Relaxed structures: TiSiO4

One point defect at a time was put into strained TiSiO4: Si-on-Ti antisite; Ti interstitial. The perfect cell has 24 atoms. Its lattice was held, and the atoms relaxed.

TiSiO4 (I-4m2), under -1.5% of biaxial strain in the (001) plane (on the ordered crystal's own axes), relaxed in PBE (VASP):
{"group": "I-4m2", "cell": {"a": 5.538, "c": 8.127}, "sites": [["O", "8i", 0, 0.2621, 0.1321], ["Si", "2c", 0, 0.5, 0.25], ["Ti", "2a", 0, 0, 0]]}

A neutral Si-on-Ti antisite in TiSiO4 (I-4m2), under -1.5% of biaxial strain in the (001) plane (on the ordered crystal's own axes), 24-atom cell, relaxed in PBE (VASP):
{"group": "I-42m", "cell": {"a": 7.832, "c": 16.254}, "sites": [["O", "8i", 0.1207, 0.1207, 0.0589], ["O", "8i", 0.1367, 0.1367, 0.5644], ["O", "16j", 0.117, 0.356, 0.1812], ["Si", "2a", 0, 0, 0], ["Si", "8i", 0.2385, 0.2385, 0.1205], ["Ti", "2b", 0, 0, 0.5], ["Ti", "4d", 0, 0.5, 0.25]]}

A neutral Ti interstitial in TiSiO4 (I-4m2), under -1.5% of biaxial strain in the (001) plane (on the ordered crystal's own axes), 24-atom cell, spin-polarized, relaxed in PBE (VASP):
25
Lattice="-5.5377 5.5377 0 5.5377 5.5377 0 0 -5.5377 -8.1269" pbc="T T T"
Ti -5.521 0.002 -8.108
Ti -0.002 0.03 -8.097
O 0.042 -3.981 -7.166
O 0.221 1.53 -7.138
O -0.434 -1.357 -6.974
O -0.209 4.148 -6.963
Si -0.075 -2.714 -6.155
Si -0.001 2.77 -6.074
O -4.276 2.936 -5.207
O 1.376 2.912 -5.189
O -1.287 2.465 -5.136
O 4.369 2.464 -4.948
Ti -2.727 2.839 -3.972
Ti 2.749 2.784 -3.99
Ti 0.5 7.405 -3.638
O 2.876 4.306 -3.016
O 2.405 1.398 -2.856
O -2.594 4.333 -2.929
O 2.252 6.867 -2.748
Si -2.751 5.627 -1.959
Si 2.735 5.514 -1.925
O 4.166 5.701 -1.165
O -1.288 5.888 -1.237
O 1.547 5.173 -0.846
O -3.922 5.38 -0.841
